Relaxed structures: Al2AsSb

Films of Al2AsSb with (11-20) faces were cut to different thicknesses. Each has the bulk's composition, and bare surfaces. The in-plane lattice was held at the bulk's, and all atoms relaxed.

The (11-20) surface of Al2AsSb (P3m1), 10.4 Å film, relaxed in PBEsol (VASP):
20
Lattice="6.8902 0 0 0 7.2331 0 0 0 21.352" pbc="T T F"
Sb 6.012 3.429 6.077
As 2.591 6.074 6.509
Al 0.282 5.574 6.997
Al 3.671 4.01 7.164
Al 0.034 2.541 8.435
Sb 5.936 0.076 8.524
As 2.52 2.388 8.628
Al 3.243 7.195 8.597
Al 3.246 3.625 10.676
Sb 5.95 3.636 10.676
As 2.518 6.037 10.676
Al 0.034 6.103 10.676
As 2.52 2.388 12.724
Sb 5.936 0.076 12.828
Al 3.243 7.195 12.755
Al 0.034 2.541 12.917
Al 3.671 4.01 14.188
Al 0.282 5.574 14.355
As 2.591 6.074 14.843
Sb 6.012 3.429 15.275
